Mg2MnVO6 (P4/mmm)

This crystal was modelled from Ca2CoVO6 (P4/mmm; itself made from SrCoO3 by substitution) by replacing Co by Mn, then replacing Ca by Mg.

Method
We optimised the atoms and lattice with plane-wave PBE in VASP, keeping the symmetry. For comparison we relaxed it with the machine-learned potential PET-OMat-S.

Computing times, on virtual CPUs of a shared server
Method | k-points | One run
PBE (VASP) | 8×8×4 | 4.1 min on 2 CPUs
PET-OMat-S | n/a | under 1 s on 1 CPU
One run is the wall time to compute the 10-atom cell from scratch, at fixed geometry with those k-points, plus any analysis of its bands, orbitals and charges, which differs between methods.

A machine-learned potential finds that this structure, once disturbed, distorts and gains at least 374 meV per atom. The density of states is a broadened average over interpolated bands, and can be 20% or more from the value at the Fermi level itself. PBE often misses the gap of magnetic compounds like this one. The formation energy's elemental references include antiferromagnetic fcc Mn. Bulk Mg2MnVO6 was computed with parallel spins. At its relaxed geometry under PBE, one antiparallel start ends about 115 meV per magnetic atom higher, and no other order was tried.

Structure
The crystal is tetragonal (P4/mmm). Its primitive cell in POSCAR format:
Mg2MnVO6
1.0
3.7423 0 0
0 3.7423 0
0 0 7.4461
O Mg V Mn
6 2 1 1
Direct
0 0.5 0
0.5 0 0
0 0 0.2482
0 0.5 0.5
0.5 0 0.5
0 0 0.7518
0.5 0.5 0.2168
0.5 0.5 0.7832
0 0 0.5
0 0 0

Properties
Formation energy (eV/atom): PBE gives −1.979
Spin moment per atom (μB): PBE gives 0.26
Volume per atom (Å³): PBE gives 10.43, PET-OMat-S gives 10.81
Density of states at E_F (states/eV per atom): PBE gives 0.21

It has no band gap in PBE, and the states at the Fermi level are mainly V d and Mn d.

Stability
At 0 K, PET-OMat-S finds it unstable, with imaginary vibration at the zone centre (down to 240i cm⁻¹).